Relaxed structures: Sr3SnO

In Sr3SnO, a fraction x of the Sn atoms was replaced by Si. Every composition used one cell of 10 atoms with 2 of these sites, and the atoms and the lattice relaxed.

Sr3SnO (Pm-3m), relaxed in PBEsol+D3(BJ) (SIESTA):
{"group": "Pm-3m", "cell": {"a": 5.032}, "sites": [["O", "1b", 0.5, 0.5, 0.5], ["Sn", "1a", 0, 0, 0], ["Sr", "3c", 0, 0.5, 0.5]]}

Sr6SnSiO2 (Fm-3m), relaxed in PBEsol (Quantum ESPRESSO):
{"group": "Fm-3m", "cell": {"a": 10.08}, "sites": [["O", "8c", 0.25, 0.25, 0.25], ["Si", "4a", 0, 0, 0], ["Sn", "4b", 0, 0, 0.5], ["Sr", "24d", 0, 0.25, 0.25]]}

Sr6SnSiO2 (Fm-3m), relaxed in optPBE-vdW (VASP):
{"group": "Fm-3m", "cell": {"a": 10.238}, "sites": [["O", "8c", 0.25, 0.25, 0.25], ["Si", "4a", 0, 0, 0], ["Sn", "4b", 0, 0, 0.5], ["Sr", "24d", 0, 0.25, 0.25]]}

Sr6SnSiO2 (Fm-3m), relaxed in PBEsol+D3(BJ) (SIESTA):
{"group": "Fm-3m", "cell": {"a": 9.971}, "sites": [["O", "8c", 0.25, 0.25, 0.25], ["Si", "4a", 0, 0, 0], ["Sn", "4b", 0, 0, 0.5], ["Sr", "24d", 0, 0.25, 0.25]]}

Sr3SiO (Pm-3m), relaxed in optPBE-vdW (VASP):
{"group": "Pm-3m", "cell": {"a": 5.062}, "sites": [["O", "1b", 0.5, 0.5, 0.5], ["Si", "1a", 0, 0, 0], ["Sr", "3c", 0, 0.5, 0.5]]}

Sr3SiO (Pm-3m), relaxed in PBEsol+D3(BJ) (SIESTA):
{"group": "Pm-3m", "cell": {"a": 4.937}, "sites": [["O", "1b", 0.5, 0.5, 0.5], ["Si", "1a", 0, 0, 0], ["Sr", "3c", 0, 0.5, 0.5]]}
